Crystal record: LiPbH3 (Pm-3m)

LiPbH3 was built from LiBaH3 (Pm-3m) by replacing Ba by Pb.

How was it computed?
We optimised the atoms and lattice with plane-wave PBEsol in GPAW, keeping the symmetry. For comparison we relaxed it with the machine-learned potential PET-MAD-S 1.6 and LAK (VASP).

Computing times, on virtual CPUs of a shared server
Method | k-points | One run
PBEsol (GPAW) | 9×9×9 | 25 s on 1 CPU
LAK (VASP) | 9×9×9 | not given
PET-MAD-S 1.6 | n/a | under 1 s on 1 CPU
One run is the wall time to compute the 5-atom cell from scratch, at fixed geometry with those k-points, plus any analysis of its bands, orbitals and charges, which differs between methods.

A machine-learned potential finds that this structure, once disturbed, distorts and gains at least 90 meV per atom. The density of states is a broadened average over interpolated bands, and can be 20% or more from the value at the Fermi level itself. Spin-orbit coupling is left out of the properties listed below, though the crystal holds Pb.

What does the calculation predict?
Band gap (eV): PBEsol gives 0.00, LAK gives 0.25
Formation energy (eV/atom): PBEsol gives 0.150, PET-MAD-S 1.6 gives 0.190, LAK gives 0.121
Volume per atom (Å³): PBEsol gives 10.46, PET-MAD-S 1.6 gives 10.57, LAK gives 11.32
Bulk modulus (GPa): PBEsol gives 46, PET-MAD-S 1.6 gives 48, LAK gives 46
Density of states at E_F (states/eV per atom): PBEsol gives 0.15
Shear modulus (GPa): PBEsol gives 23, PET-MAD-S 1.6 gives 32, LAK gives 37

It has no band gap in PBEsol, and the states at the Fermi level are mainly H s and Pb s.

What is known of its stability?
At 0 K, PBEsol finds it unstable, with imaginary vibration at the zone centre (down to 364i cm⁻¹). In PBEsol it is unstable against its elements.

Where are the atoms?
The crystal is cubic (Pm-3m). Its primitive cell in fractional coordinates:
a, b, c = 3.74, 3.74, 3.74 Å; α, β, γ = 90°, 90°, 90°
H 0.5 0 0.5
H 0.5 0.5 0
H 0 0.5 0.5
Li 0.5 0.5 0.5
Pb 0 0 0